Relaxed structures: Mo3Se4

In a sheet of Mo3Se4, every Mo atom was replaced by V, Cr, Ru or W. Each began in the structure of Mo3Se4, and the atoms and the in-plane lattice relaxed within its symmetry.

A sheet of Mo3Se4, unstable to distortion according to a learned potential, relaxed in PBEsol (Quantum ESPRESSO):
7
Lattice="3.1129 0 0 -1.5565 2.6959 0 0 0 24.3508" pbc="T T F"
Se 0 0 6.515
Mo 1.556 0.899 8.209
Se 0 1.797 10.3
Mo 0 0 12.175
Se 1.556 0.899 14.05
Mo 0 1.797 16.142
Se 0 0 17.836

A sheet of V3Se4, spin-polarized, unstable to distortion according to a learned potential, relaxed in PBEsol (Quantum ESPRESSO):
7
Lattice="3.4537 0 0 -1.7268 2.991 0 0 0 24.2092" pbc="T T F"
Se 0 0 7.297
V 1.727 0.997 8.711
Se 0 1.994 10.497
V 0 0 12.105
Se 1.727 0.997 13.713
V 0 1.994 15.498
Se 0 0 16.912

A sheet of Cr3Se4, spin-polarized, relaxed in PBEsol (Quantum ESPRESSO):
7
Lattice="3.5895 0 0 -1.7948 3.1086 0 0 0 24.0156" pbc="T T F"
Se 0 0 7.493
Cr 1.795 1.036 8.773
Se 0 2.072 10.463
Cr 0 0 12.008
Se 1.795 1.036 13.552
Cr 0 2.072 15.243
Se 0 0 16.523

A sheet of Ru3Se4, unstable to distortion according to a learned potential, relaxed in PBEsol (Quantum ESPRESSO):
7
Lattice="3.1844 0 0 -1.5922 2.7578 0 0 0 24.2092" pbc="T T F"
Se 0 0 6.767
Ru 1.592 0.919 8.247
Se 0 1.839 10.364
Ru 0 0 12.105
Se 1.592 0.919 13.846
Ru 0 1.839 15.962
Se 0 0 17.442

A sheet of W3Se4, unstable to distortion according to a learned potential, relaxed in PBEsol (Quantum ESPRESSO):
7
Lattice="3.0872 0 0 -1.5436 2.6736 0 0 0 24.3704" pbc="T T F"
Se 0 0 6.395
W 1.544 0.891 8.124
Se 0 1.782 10.28
W 0 0 12.185
Se 1.544 0.891 14.09
W 0 1.782 16.246
Se 0 0 17.976

A sheet of Ru3Se4, held on the lattice of Mo3Se4, relaxed in PBEsol (Quantum ESPRESSO):
7
Lattice="3.1129 0 0 -1.5564 2.6958 0 0 0 24.3508" pbc="T T F"
Se 0 0 6.731
Ru 1.556 0.899 8.263
Se 0 1.797 10.391
Ru 0 0 12.175
Se 1.556 0.899 13.96
Ru 0 1.797 16.088
Se 0 0 17.619
